Relaxed structures: TiCoCuAl

In TiCoCuAl, every Ti atom was replaced by Ta or Pt. Each began in the structure of TiCoCuAl, and the atoms and the lattice relaxed within its symmetry.

TiCoCuAl (P4mm), relaxed in PBE (VASP):
{"group": "P4mm", "cell": {"a": 2.837, "c": 6.527}, "sites": [["Al", "1a", 0, 0, 0.5131], ["Co", "1b", 0.5, 0.5, 0.7398], ["Cu", "1b", 0.5, 0.5, 0.2684], ["Ti", "1a", 0, 0, 0.9787]]}

TaCoCuAl (P4mm), relaxed in PBE (VASP):
{"group": "P4mm", "cell": {"a": 2.842, "c": 6.688}, "sites": [["Al", "1a", 0, 0, 0.5139], ["Co", "1b", 0.5, 0.5, 0.7247], ["Cu", "1b", 0.5, 0.5, 0.2766], ["Ta", "1a", 0, 0, 0.9849]]}

PtCoCuAl (P4mm), held on the lattice of TiCoCuAl, spin-polarized, relaxed in PBE (VASP):
{"group": "P4mm", "cell": {"a": 2.838, "c": 6.527}, "sites": [["Al", "1a", 0, 0, 0.5135], ["Co", "1b", 0.5, 0.5, 0.7274], ["Cu", "1b", 0.5, 0.5, 0.2655], ["Pt", "1a", 0, 0, 0.9937]]}
